Relaxed structures: MgZn2O3

Hydrostatic pressure was applied to MgZn2O3. The atoms and the lattice relaxed at each pressure.

MgZn2O3 (I-4m2), relaxed in TM (VASP):
{"group": "I-4m2", "cell": {"a": 3.257, "c": 13.507}, "sites": [["Mg", "2b", 0, 0, 0.5], ["O", "2c", 0, 0.5, 0.25], ["O", "4f", 0, 0.5, 0.5809], ["Zn", "4e", 0, 0, 0.1653]]}

MgZn2O3 (I-4m2), relaxed in AM05 (SIESTA):
{"group": "I-4m2", "cell": {"a": 3.259, "c": 13.522}, "sites": [["Mg", "2b", 0, 0, 0.5], ["O", "2c", 0, 0.5, 0.25], ["O", "4f", 0, 0.5, 0.5836], ["Zn", "4e", 0, 0, 0.167]]}

MgZn2O3 (I-4m2), at 2 GPa, relaxed in r2SCAN (VASP):
{"group": "I-4m2", "cell": {"a": 3.223, "c": 13.487}, "sites": [["Mg", "2b", 0, 0, 0.5], ["O", "2c", 0, 0.5, 0.25], ["O", "4f", 0, 0.5, 0.5817], ["Zn", "4e", 0, 0, 0.166]]}

MgZn2O3 (I-4m2), at 2 GPa, relaxed in PBEsol (VASP):
{"group": "I-4m2", "cell": {"a": 3.228, "c": 13.449}, "sites": [["Mg", "2b", 0, 0, 0.5], ["O", "2c", 0, 0.5, 0.25], ["O", "4f", 0, 0.5, 0.5823], ["Zn", "4e", 0, 0, 0.1663]]}

MgZn2O3 (I-4m2), at 2 GPa, relaxed in TM (VASP):
{"group": "I-4m2", "cell": {"a": 3.245, "c": 13.428}, "sites": [["Mg", "2b", 0, 0, 0.5], ["O", "2c", 0, 0.5, 0.25], ["O", "4f", 0, 0.5, 0.5809], ["Zn", "4e", 0, 0, 0.1653]]}

MgZn2O3 (I-4m2), at 2 GPa, relaxed in AM05 (SIESTA):
{"group": "I-4m2", "cell": {"a": 3.253, "c": 13.358}, "sites": [["Mg", "2b", 0, 0, 0.5], ["O", "2c", 0, 0.5, 0.25], ["O", "4f", 0, 0.5, 0.5835], ["Zn", "4e", 0, 0, 0.1671]]}

MgZn2O3 (I-4m2), at 4 GPa, relaxed in r2SCAN (VASP):
{"group": "I-4m2", "cell": {"a": 3.21, "c": 13.419}, "sites": [["Mg", "2b", 0, 0, 0.5], ["O", "2c", 0, 0.5, 0.25], ["O", "4f", 0, 0.5, 0.5816], ["Zn", "4e", 0, 0, 0.1659]]}

MgZn2O3 (I-4m2), at 4 GPa, relaxed in PBEsol (VASP):
{"group": "I-4m2", "cell": {"a": 3.216, "c": 13.371}, "sites": [["Mg", "2b", 0, 0, 0.5], ["O", "2c", 0, 0.5, 0.25], ["O", "4f", 0, 0.5, 0.5822], ["Zn", "4e", 0, 0, 0.1662]]}

MgZn2O3 (I-4m2), at 4 GPa, relaxed in TM (VASP):
{"group": "I-4m2", "cell": {"a": 3.234, "c": 13.343}, "sites": [["Mg", "2b", 0, 0, 0.5], ["O", "2c", 0, 0.5, 0.25], ["O", "4f", 0, 0.5, 0.5808], ["Zn", "4e", 0, 0, 0.1653]]}

MgZn2O3 (I-4m2), at 4 GPa, relaxed in AM05 (SIESTA):
{"group": "I-4m2", "cell": {"a": 3.243, "c": 13.267}, "sites": [["Mg", "2b", 0, 0, 0.5], ["O", "2c", 0, 0.5, 0.25], ["O", "4f", 0, 0.5, 0.5834], ["Zn", "4e", 0, 0, 0.1669]]}

MgZn2O3 (I-4m2), at 6 GPa, relaxed in r2SCAN (VASP):
{"group": "I-4m2", "cell": {"a": 3.199, "c": 13.355}, "sites": [["Mg", "2b", 0, 0, 0.5], ["O", "2c", 0, 0.5, 0.25], ["O", "4f", 0, 0.5, 0.5815], ["Zn", "4e", 0, 0, 0.1659]]}

MgZn2O3 (I-4m2), at 6 GPa, relaxed in PBEsol (VASP):
{"group": "I-4m2", "cell": {"a": 3.205, "c": 13.294}, "sites": [["Mg", "2b", 0, 0, 0.5], ["O", "2c", 0, 0.5, 0.25], ["O", "4f", 0, 0.5, 0.5821], ["Zn", "4e", 0, 0, 0.1662]]}

MgZn2O3 (I-4m2), at 6 GPa, relaxed in TM (VASP):
{"group": "I-4m2", "cell": {"a": 3.225, "c": 13.25}, "sites": [["Mg", "2b", 0, 0, 0.5], ["O", "2c", 0, 0.5, 0.25], ["O", "4f", 0, 0.5, 0.5807], ["Zn", "4e", 0, 0, 0.1651]]}

MgZn2O3 (I-4m2), at 6 GPa, relaxed in AM05 (SIESTA):
{"group": "I-4m2", "cell": {"a": 3.239, "c": 13.127}, "sites": [["Mg", "2b", 0, 0, 0.5], ["O", "2c", 0, 0.5, 0.25], ["O", "4f", 0, 0.5, 0.5833], ["Zn", "4e", 0, 0, 0.1668]]}

MgZn2O3 (I-4m2), at 8 GPa, relaxed in r2SCAN (VASP):
{"group": "I-4m2", "cell": {"a": 3.191, "c": 13.255}, "sites": [["Mg", "2b", 0, 0, 0.5], ["O", "2c", 0, 0.5, 0.25], ["O", "4f", 0, 0.5, 0.5815], ["Zn", "4e", 0, 0, 0.1659]]}

MgZn2O3 (I-4m2), at 8 GPa, relaxed in PBEsol (VASP):
{"group": "I-4m2", "cell": {"a": 3.195, "c": 13.214}, "sites": [["Mg", "2b", 0, 0, 0.5], ["O", "2c", 0, 0.5, 0.25], ["O", "4f", 0, 0.5, 0.582], ["Zn", "4e", 0, 0, 0.1661]]}

MgZn2O3 (I-4m2), at 8 GPa, relaxed in TM (VASP):
{"group": "I-4m2", "cell": {"a": 3.216, "c": 13.16}, "sites": [["Mg", "2b", 0, 0, 0.5], ["O", "2c", 0, 0.5, 0.25], ["O", "4f", 0, 0.5, 0.5806], ["Zn", "4e", 0, 0, 0.165]]}

MgZn2O3 (I-4m2), at 8 GPa, relaxed in AM05 (SIESTA):
{"group": "I-4m2", "cell": {"a": 3.237, "c": 12.976}, "sites": [["Mg", "2b", 0, 0, 0.5], ["O", "2c", 0, 0.5, 0.25], ["O", "4f", 0, 0.5, 0.5833], ["Zn", "4e", 0, 0, 0.1668]]}
